Relaxed structures: Fe5Al8

In Fe5Al8, one Fe atom in 10 (13-fold site) was replaced by Ag or Bi. All runs used one cell of 26 atoms, in which the atoms and the lattice relaxed.

Ag substituting for Fe (13-fold site) in Fe5Al8 (I-43m), 1 in 10, spin-polarized, relaxed in r2SCAN (VASP):
{"group": "Fmm2", "cell": {"a": 12.247, "b": 12.722, "c": 8.914}, "sites": [["Ag", "4a", 0, 0, 0.3684], ["Al", "8c", 0, 0.0988, 0.9069], ["Al", "8c", 0, 0.2024, 0.4403], ["Al", "8d", 0.1116, 0, 0.1163], ["Al", "8d", 0.1849, 0, 0.5346], ["Al", "16e", 0.1196, 0.1692, 0.6838], ["Al", "16e", 0.1837, 0.1494, 0.3042], ["Fe", "4a", 0, 0, 0.6698], ["Fe", "8c", 0, 0.1701, 0.1608], ["Fe", "8d", 0.1723, 0, 0.8333], ["Fe", "16e", 0.1792, 0.1795, 0.0063]]}

Ag substituting for Fe (13-fold site) in Fe5Al8 (I-43m), 1 in 10, spin-polarized, relaxed in PBEsol (VASP):
{"group": "Fmm2", "cell": {"a": 12.24, "b": 12.552, "c": 8.834}, "sites": [["Ag", "4a", 0, 0, 0.366], ["Al", "8c", 0, 0.0999, 0.9055], ["Al", "8c", 0, 0.2004, 0.4442], ["Al", "8d", 0.1118, 0, 0.113], ["Al", "8d", 0.1851, 0, 0.5373], ["Al", "16e", 0.1212, 0.1692, 0.6847], ["Al", "16e", 0.1834, 0.1481, 0.3035], ["Fe", "4a", 0, 0, 0.6643], ["Fe", "8c", 0, 0.1701, 0.1646], ["Fe", "8d", 0.1738, 0, 0.8362], ["Fe", "16e", 0.1801, 0.1813, 0.004]]}

Bi substituting for Fe (13-fold site) in Fe5Al8 (I-43m), 1 in 10, spin-polarized, relaxed in r2SCAN (VASP):
{"group": "Fmm2", "cell": {"a": 12.34, "b": 13.166, "c": 8.913}, "sites": [["Al", "8c", 0, 0.0934, 0.9066], ["Al", "8c", 0, 0.2216, 0.431], ["Al", "8d", 0.1131, 0, 0.1102], ["Al", "8d", 0.1917, 0, 0.5467], ["Al", "16e", 0.1148, 0.1701, 0.6802], ["Al", "16e", 0.1873, 0.1535, 0.3023], ["Bi", "4a", 0, 0, 0.379], ["Fe", "4a", 0, 0, 0.6702], ["Fe", "8c", 0, 0.1633, 0.167], ["Fe", "8d", 0.1755, 0, 0.8339], ["Fe", "16e", 0.1789, 0.1792, 0.0074]]}

Bi substituting for Fe (13-fold site) in Fe5Al8 (I-43m), 1 in 10, spin-polarized, relaxed in PBEsol (VASP):
{"group": "Fmm2", "cell": {"a": 12.438, "b": 12.87, "c": 8.748}, "sites": [["Al", "8c", 0, 0.0939, 0.9035], ["Al", "8c", 0, 0.2198, 0.4405], ["Al", "8d", 0.1146, 0, 0.1062], ["Al", "8d", 0.1917, 0, 0.5488], ["Al", "16e", 0.1169, 0.1706, 0.6831], ["Al", "16e", 0.187, 0.1521, 0.3017], ["Bi", "4a", 0, 0, 0.3751], ["Fe", "4a", 0, 0, 0.6599], ["Fe", "8c", 0, 0.1599, 0.1757], ["Fe", "8d", 0.178, 0, 0.8368], ["Fe", "16e", 0.1776, 0.1829, 0.0007]]}
